Relaxed structures: NbCo2Al

Films of NbCo2Al with (110) faces were cut to different thicknesses. Each has the bulk's composition, and bare surfaces. The in-plane lattice was held at the bulk's, and all atoms relaxed.

The (110) surface of NbCo2Al (P4/mmm), 4.0 Å film, relaxed in PBE (VASP):
8
Lattice="6.5691 0 0 0 3.9559 0 0 0 14.9779" pbc="T T F"
Nb 3.285 1.978 6.312
Al 0 1.978 6.482
Co 1.791 0 6.713
Co 4.778 0 6.713
Co 1.791 1.978 8.265
Co 4.778 1.978 8.265
Al 0 0 8.495
Nb 3.285 0 8.666

The (110) surface of NbCo2Al (P4/mmm), 5.9 Å film, relaxed in PBE (VASP):
12
Lattice="6.5691 0 0 0 3.9559 0 0 0 16.9558" pbc="T T F"
Nb 3.285 1.978 6.255
Al 0 1.978 6.432
Co 1.657 0 6.631
Co 4.912 0 6.631
Al 0 0 8.478
Nb 3.285 0 8.478
Co 1.725 1.978 8.478
Co 4.844 1.978 8.478
Co 1.657 0 10.324
Co 4.912 0 10.324
Al 0 1.978 10.524
Nb 3.285 1.978 10.701

The (110) surface of NbCo2Al (P4/mmm), 7.9 Å film, relaxed in PBE (VASP):
16
Lattice="6.5691 0 0 0 3.9559 0 0 0 18.9337" pbc="T T F"
Al 0 1.978 6.356
Nb 3.285 1.978 6.427
Co 1.558 0 6.619
Co 5.011 0 6.619
Co 1.521 1.978 8.432
Co 5.048 1.978 8.432
Al 0 0 8.492
Nb 3.285 0 8.475
Al 0 1.978 10.442
Co 1.521 0 10.502
Co 5.048 0 10.502
Nb 3.285 1.978 10.458
Co 1.558 1.978 12.315
Co 5.011 1.978 12.315
Nb 3.285 0 12.506
Al 0 0 12.578
